Pt5Pd2NiSi8 (Pm)

The starting structure is that of PtSi (Pnma), with 1/8 of the Pt replaced by Ni and 1/4 of the Pt replaced by Pd in one ordered arrangement.

The geometry is from PBE (420 eV cutoff) under symmetry constraints. Values from the machine-learned potential MACE-MPA-0 follow a separate relaxation.

Computing times, on virtual CPUs of a shared Intel Xeon (Granite Rapids) server
Method | k-points | One run
PBE | 5×8×3 | 97 s on 4 CPUs
r2SCAN | 5×8×3 | 65 s on 4 CPUs
MACE-MPA-0 | n/a | under 1 s on 1 CPU
One run is the wall time to compute the 16-atom cell from scratch, at fixed geometry with those k-points, plus any analysis of its bands, orbitals and charges, which differs between methods.

The density of states is a broadened average over interpolated bands, and can be 20% or more from the value at the Fermi level itself. The properties listed below are for a state with no moment on Ni.

Formation energy (eV/atom): PBE gives −0.619, MACE-MPA-0 gives −0.632
Bulk modulus (GPa): MACE-MPA-0 gives 171
Density of states within 0.4 eV of E_F (states/eV per atom): PBE gives 0.28

At 0 K, MACE-MPA-0 finds no imaginary vibration in a supercell of 64 atoms.

The crystal is monoclinic (Pm). Its primitive cell in fractional coordinates:
a, b, c = 5.994, 3.57, 11.159 Å; α, β, γ = 90°, 89.98°, 90°
Si 0.0696 0.5 0.331
Si 0.9061 0 0.1664
Si 0.4239 0.5 0.0963
Si 0.5922 0 0.4027
Si 0.0797 0.5 0.8439
Si 0.9205 0 0.6577
Si 0.4201 0.5 0.586
Si 0.5792 0 0.9133
Ni 0.6971 0.5 0.2498
Pd 0.6912 0.5 0.7501
Pd 0.3101 0 0.7505
Pt 0.317 0 0.2501
Pt 0.8048 0.5 0.4958
Pt 0.1919 0 0.0032
Pt 0.8008 0.5 0.0049
Pt 0.1958 0 0.4984